Relaxed structures: LiMgGa2Ge2

Shear strain was applied to LiMgGa2Ge2 between [0001] and [1-100]. The strain is the decrease of the right angle between them, in hundredths of a radian. Only the atoms relaxed in the strained cells.

LiMgGa2Ge2 (P3m1), +2.25% shear strain between [0001] and [1-100], relaxed in PBEsol (GPAW):
{"group": "Cm", "cell": {"a": 7.598, "b": 4.386, "c": 6.547, "beta": 91.29}, "sites": [["Ga", "2a", 0.1649, 0.5, 0.9492], ["Ga", "2a", 0.3342, 0, 0.4589], ["Ge", "2a", 0.1681, 0.5, 0.5477], ["Ge", "2a", 0.3317, 0, 0.0504], ["Li", "2a", 0.001, 0, 0.7447], ["Mg", "2a", 0.0001, 0, 0.2491]]}

LiMgGa2Ge2 (P3m1), +4.5% shear strain between [0001] and [1-100], relaxed in PBEsol (GPAW):
{"group": "Cm", "cell": {"a": 7.599, "b": 4.386, "c": 6.548, "beta": 92.58}, "sites": [["Ga", "2a", 0.1631, 0.5, 0.9493], ["Ga", "2a", 0.3352, 0, 0.4592], ["Ge", "2a", 0.1695, 0.5, 0.5478], ["Ge", "2a", 0.3299, 0, 0.0503], ["Li", "2a", 0.0024, 0, 0.7443], ["Mg", "2a", 0, 0, 0.249]]}

LiMgGa2Ge2 (P3m1), +6.75% shear strain between [0001] and [1-100], relaxed in PBEsol (GPAW):
{"group": "Cm", "cell": {"a": 7.601, "b": 4.386, "c": 6.55, "beta": 93.87}, "sites": [["Ga", "2a", 0.1611, 0.5, 0.9494], ["Ga", "2a", 0.336, 0, 0.4597], ["Ge", "2a", 0.1709, 0.5, 0.5481], ["Ge", "2a", 0.3279, 0, 0.0503], ["Li", "2a", 0.0043, 0, 0.7435], ["Mg", "2a", 0.4997, 0.5, 0.249]]}
